Relaxed structures: ZrIr2Co

Biaxial strain was applied to ZrIr2Co in the (100) plane. Positive strain is tensile. The atoms and the rest of the lattice relaxed, so that the only stress is the imposed one.

ZrIr2Co (P4/mmm), relaxed in PBEsol (Quantum ESPRESSO):
{"group": "P4/mmm", "cell": {"a": 3.864, "c": 3.84}, "sites": [["Co", "1c", 0.5, 0.5, 0], ["Ir", "2e", 0, 0.5, 0.5], ["Zr", "1a", 0, 0, 0]]}

ZrIr2Co (P4/mmm), relaxed in mBEEF (VASP):
{"group": "P4/mmm", "cell": {"a": 3.853, "c": 3.829}, "sites": [["Co", "1c", 0.5, 0.5, 0], ["Ir", "2e", 0, 0.5, 0.5], ["Zr", "1a", 0, 0, 0]]}

ZrIr2Co (P4/mmm), relaxed in HSE06 (our DFT code):
{"group": "P4/mmm", "cell": {"a": 3.891, "c": 3.814}, "sites": [["Co", "1c", 0.5, 0.5, 0], ["Ir", "2e", 0, 0.5, 0.5], ["Zr", "1a", 0, 0, 0]]}

ZrIr2Co (P4/mmm), relaxed in HISS+SOC (our DFT code):
{"group": "P4/mmm", "cell": {"a": 3.905, "c": 3.821}, "sites": [["Co", "1c", 0.5, 0.5, 0], ["Ir", "2e", 0, 0.5, 0.5], ["Zr", "1a", 0, 0, 0]]}

ZrIr2Co (P4/mmm), relaxed in LDA (SIESTA):
{"group": "P4/mmm", "cell": {"a": 3.847, "c": 3.804}, "sites": [["Co", "1c", 0.5, 0.5, 0], ["Ir", "2e", 0, 0.5, 0.5], ["Zr", "1a", 0, 0, 0]]}

ZrIr2Co (P4/mmm), -1.2% biaxial strain in the (100) plane, relaxed in r2SCAN (our DFT code):
{"group": "Pmmm", "cell": {"a": 3.801, "b": 3.85, "c": 3.94}, "sites": [["Co", "1g", 0, 0.5, 0.5], ["Ir", "1d", 0.5, 0, 0.5], ["Ir", "1f", 0.5, 0.5, 0], ["Zr", "1a", 0, 0, 0]]}

ZrIr2Co (P4/mmm), -1.2% biaxial strain in the (100) plane, relaxed in PBEsol (Quantum ESPRESSO):
{"group": "Pmmm", "cell": {"a": 3.794, "b": 3.818, "c": 3.91}, "sites": [["Co", "1g", 0, 0.5, 0.5], ["Ir", "1d", 0.5, 0, 0.5], ["Ir", "1f", 0.5, 0.5, 0], ["Zr", "1a", 0, 0, 0]]}

ZrIr2Co (P4/mmm), -1.2% biaxial strain in the (100) plane, relaxed in mBEEF (VASP):
{"group": "Pmmm", "cell": {"a": 3.783, "b": 3.806, "c": 3.893}, "sites": [["Co", "1g", 0, 0.5, 0.5], ["Ir", "1d", 0.5, 0, 0.5], ["Ir", "1f", 0.5, 0.5, 0], ["Zr", "1a", 0, 0, 0]]}

ZrIr2Co (P4/mmm), -1.2% biaxial strain in the (100) plane, relaxed in HSE06 (our DFT code):
{"group": "Pmmm", "cell": {"a": 3.768, "b": 3.844, "c": 3.932}, "sites": [["Co", "1g", 0, 0.5, 0.5], ["Ir", "1d", 0.5, 0, 0.5], ["Ir", "1f", 0.5, 0.5, 0], ["Zr", "1a", 0, 0, 0]]}

ZrIr2Co (P4/mmm), -1.2% biaxial strain in the (100) plane, relaxed in HISS+SOC (our DFT code):
{"group": "Pmmm", "cell": {"a": 3.776, "b": 3.857, "c": 3.95}, "sites": [["Co", "1g", 0, 0.5, 0.5], ["Ir", "1d", 0.5, 0, 0.5], ["Ir", "1f", 0.5, 0.5, 0], ["Zr", "1a", 0, 0, 0]]}

ZrIr2Co (P4/mmm), -1.2% biaxial strain in the (100) plane, relaxed in LDA (SIESTA):
{"group": "Pmmm", "cell": {"a": 3.758, "b": 3.801, "c": 3.896}, "sites": [["Co", "1g", 0, 0.5, 0.5], ["Ir", "1d", 0.5, 0, 0.5], ["Ir", "1f", 0.5, 0.5, 0], ["Zr", "1a", 0, 0, 0]]}

ZrIr2Co (P4/mmm), -2.4% biaxial strain in the (100) plane, relaxed in r2SCAN (our DFT code):
{"group": "Pmmm", "cell": {"a": 3.755, "b": 3.803, "c": 3.986}, "sites": [["Co", "1g", 0, 0.5, 0.5], ["Ir", "1d", 0.5, 0, 0.5], ["Ir", "1f", 0.5, 0.5, 0], ["Zr", "1a", 0, 0, 0]]}

ZrIr2Co (P4/mmm), -2.4% biaxial strain in the (100) plane, relaxed in PBEsol (Quantum ESPRESSO):
{"group": "Pmmm", "cell": {"a": 3.748, "b": 3.772, "c": 3.957}, "sites": [["Co", "1g", 0, 0.5, 0.5], ["Ir", "1d", 0.5, 0, 0.5], ["Ir", "1f", 0.5, 0.5, 0], ["Zr", "1a", 0, 0, 0]]}

ZrIr2Co (P4/mmm), -2.4% biaxial strain in the (100) plane, relaxed in mBEEF (VASP):
{"group": "Pmmm", "cell": {"a": 3.737, "b": 3.76, "c": 3.935}, "sites": [["Co", "1g", 0, 0.5, 0.5], ["Ir", "1d", 0.5, 0, 0.5], ["Ir", "1f", 0.5, 0.5, 0], ["Zr", "1a", 0, 0, 0]]}

ZrIr2Co (P4/mmm), -2.4% biaxial strain in the (100) plane, relaxed in HSE06 (our DFT code):
{"group": "Pmmm", "cell": {"a": 3.722, "b": 3.798, "c": 3.975}, "sites": [["Co", "1g", 0, 0.5, 0.5], ["Ir", "1d", 0.5, 0, 0.5], ["Ir", "1f", 0.5, 0.5, 0], ["Zr", "1a", 0, 0, 0]]}

ZrIr2Co (P4/mmm), -2.4% biaxial strain in the (100) plane, relaxed in HISS+SOC (our DFT code):
{"group": "Pmmm", "cell": {"a": 3.73, "b": 3.811, "c": 4.002}, "sites": [["Co", "1g", 0, 0.5, 0.5], ["Ir", "1d", 0.5, 0, 0.5], ["Ir", "1f", 0.5, 0.5, 0], ["Zr", "1a", 0, 0, 0]]}

ZrIr2Co (P4/mmm), -2.4% biaxial strain in the (100) plane, relaxed in LDA (SIESTA):
{"group": "Pmmm", "cell": {"a": 3.712, "b": 3.755, "c": 3.945}, "sites": [["Co", "1g", 0, 0.5, 0.5], ["Ir", "1d", 0.5, 0, 0.5], ["Ir", "1f", 0.5, 0.5, 0], ["Zr", "1a", 0, 0, 0]]}

ZrIr2Co (P4/mmm), -3.6% biaxial strain in the (100) plane, relaxed in r2SCAN (our DFT code):
{"group": "Pmmm", "cell": {"a": 3.709, "b": 3.756, "c": 4.032}, "sites": [["Co", "1g", 0, 0.5, 0.5], ["Ir", "1d", 0.5, 0, 0.5], ["Ir", "1f", 0.5, 0.5, 0], ["Zr", "1a", 0, 0, 0]]}

ZrIr2Co (P4/mmm), -3.6% biaxial strain in the (100) plane, relaxed in PBEsol (Quantum ESPRESSO):
{"group": "Pmmm", "cell": {"a": 3.702, "b": 3.725, "c": 4.004}, "sites": [["Co", "1g", 0, 0.5, 0.5], ["Ir", "1d", 0.5, 0, 0.5], ["Ir", "1f", 0.5, 0.5, 0], ["Zr", "1a", 0, 0, 0]]}

ZrIr2Co (P4/mmm), -3.6% biaxial strain in the (100) plane, relaxed in mBEEF (VASP):
{"group": "Pmmm", "cell": {"a": 3.691, "b": 3.714, "c": 3.979}, "sites": [["Co", "1g", 0, 0.5, 0.5], ["Ir", "1d", 0.5, 0, 0.5], ["Ir", "1f", 0.5, 0.5, 0], ["Zr", "1a", 0, 0, 0]]}

ZrIr2Co (P4/mmm), -3.6% biaxial strain in the (100) plane, relaxed in HSE06 (our DFT code):
{"group": "Pmmm", "cell": {"a": 3.676, "b": 3.751, "c": 4.018}, "sites": [["Co", "1g", 0, 0.5, 0.5], ["Ir", "1d", 0.5, 0, 0.5], ["Ir", "1f", 0.5, 0.5, 0], ["Zr", "1a", 0, 0, 0]]}

ZrIr2Co (P4/mmm), -3.6% biaxial strain in the (100) plane, relaxed in HISS+SOC (our DFT code):
{"group": "Pmmm", "cell": {"a": 3.684, "b": 3.764, "c": 4.116}, "sites": [["Co", "1g", 0, 0.5, 0.5], ["Ir", "1d", 0.5, 0, 0.5], ["Ir", "1f", 0.5, 0.5, 0], ["Zr", "1a", 0, 0, 0]]}

ZrIr2Co (P4/mmm), -3.6% biaxial strain in the (100) plane, relaxed in LDA (SIESTA):
{"group": "Pmmm", "cell": {"a": 3.667, "b": 3.708, "c": 3.995}, "sites": [["Co", "1g", 0, 0.5, 0.5], ["Ir", "1d", 0.5, 0, 0.5], ["Ir", "1f", 0.5, 0.5, 0], ["Zr", "1a", 0, 0, 0]]}

ZrIr2Co (P4/mmm), -3.6% biaxial strain in the (100) plane, other dimensions held, relaxed in r2SCAN (our DFT code):
{"group": "Pmmm", "cell": {"a": 3.709, "b": 3.756, "c": 3.897}, "sites": [["Co", "1g", 0, 0.5, 0.5], ["Ir", "1d", 0.5, 0, 0.5], ["Ir", "1f", 0.5, 0.5, 0], ["Zr", "1a", 0, 0, 0]]}

ZrIr2Co (P4/mmm), -3.6% biaxial strain in the (100) plane, other dimensions held, relaxed in PBEsol (Quantum ESPRESSO):
{"group": "Pmmm", "cell": {"a": 3.702, "b": 3.725, "c": 3.864}, "sites": [["Co", "1g", 0, 0.5, 0.5], ["Ir", "1d", 0.5, 0, 0.5], ["Ir", "1f", 0.5, 0.5, 0], ["Zr", "1a", 0, 0, 0]]}

ZrIr2Co (P4/mmm), -3.6% biaxial strain in the (100) plane, other dimensions held, relaxed in mBEEF (VASP):
{"group": "Pmmm", "cell": {"a": 3.691, "b": 3.714, "c": 3.853}, "sites": [["Co", "1g", 0, 0.5, 0.5], ["Ir", "1d", 0.5, 0, 0.5], ["Ir", "1f", 0.5, 0.5, 0], ["Zr", "1a", 0, 0, 0]]}

ZrIr2Co (P4/mmm), -3.6% biaxial strain in the (100) plane, other dimensions held, relaxed in HSE06 (our DFT code):
{"group": "Pmmm", "cell": {"a": 3.676, "b": 3.751, "c": 3.891}, "sites": [["Co", "1g", 0, 0.5, 0.5], ["Ir", "1d", 0.5, 0, 0.5], ["Ir", "1f", 0.5, 0.5, 0], ["Zr", "1a", 0, 0, 0]]}

ZrIr2Co (P4/mmm), -3.6% biaxial strain in the (100) plane, other dimensions held, relaxed in HISS+SOC (our DFT code):
{"group": "Pmmm", "cell": {"a": 3.684, "b": 3.764, "c": 3.904}, "sites": [["Co", "1g", 0, 0.5, 0.5], ["Ir", "1d", 0.5, 0, 0.5], ["Ir", "1f", 0.5, 0.5, 0], ["Zr", "1a", 0, 0, 0]]}

ZrIr2Co (P4/mmm), -3.6% biaxial strain in the (100) plane, other dimensions held, relaxed in LDA (SIESTA):
{"group": "Pmmm", "cell": {"a": 3.667, "b": 3.708, "c": 3.847}, "sites": [["Co", "1g", 0, 0.5, 0.5], ["Ir", "1d", 0.5, 0, 0.5], ["Ir", "1f", 0.5, 0.5, 0], ["Zr", "1a", 0, 0, 0]]}
